Crystal record: AgGeSeS2 (C2/m)

The starting structure is a calculated one from the Open Quantum Materials Database.

How was it computed?
r2SCAN+D3(BJ): meta-GGA DFT (our DFT code), gave the structure
HSE06+D3(BJ): hybrid DFT (our DFT code), at the r2SCAN+D3(BJ) geometry
rVV10: plane-wave DFT (our DFT code), relaxed for itself

Computing times, on virtual CPUs of a shared AMD EPYC server
Method | k-points | One run
r2SCAN+D3(BJ) (our DFT code) | 9×9×3 | 1.8 min on 1 CPU
r2SCAN+D3(BJ) (VASP) | 9×9×3 | not given
rVV10 (our DFT code) | 9×9×3 | 85 s on 1 CPU
OFR2 (VASP) | 9×9×3 | not given
r2SCAN (our DFT code) | 9×9×3 | 91 s on 1 CPU
HSE06+D3(BJ) (our DFT code) | 9×9×3 | 81 s on 8 CPUs
One run is the wall time to compute the 10-atom cell from scratch, at fixed geometry with those k-points, plus any analysis of its bands, orbitals and charges, which differs between methods.

The formation energy's elemental references include the S8 molecule. HSE06+D3(BJ) tends to make a metal's bands too wide and its moments too large, so a GGA is often nearer to measurement. The density of states is a broadened average over interpolated bands, and can be 20% or more from the value at the Fermi level itself. The k-mesh alone can make changes of about 3% in the density of states, so its trend here is hardly resolved.

Where are the atoms?
The crystal is monoclinic (C2/m). Its primitive cell in extended XYZ format, in Å:
10
Lattice="6.5391 -1.7684 0.5662 6.5391 1.7684 0.5662 -1.4393 0 9.8274" pbc="T T T"
S 0.536 0 9.149
S 11.103 0 1.811
S 3.88 0 4.368
S 7.759 0 6.592
Ge 5.115 0 2.53
Ge 6.524 0 8.43
Se 4.209 0 7.996
Se 7.43 0 2.964
Ag 0.881 0 4.3
Ag 10.758 0 6.66

What does the calculation predict?
Property | r2SCAN+D3(BJ) | HSE06+D3(BJ) | rVV10
Formation energy (eV/atom) | −0.247 | n/a | −0.211
Volume per atom (Å³) | 23.02 | n/a | 23.80
Bulk modulus (GPa) | n/a | n/a | 30
Density of states at E_F (states/eV per atom) | 0.59 | 0.52 | 0.57
Shear modulus (GPa) | n/a | n/a | 12

It has no band gap in r2SCAN+D3(BJ), and the states at the Fermi level are mainly Se p, S p and Ag d. It has none in HSE06+D3(BJ) either.

What is known of its stability?
At 0 K, rVV10 finds no imaginary vibration at the zone centre.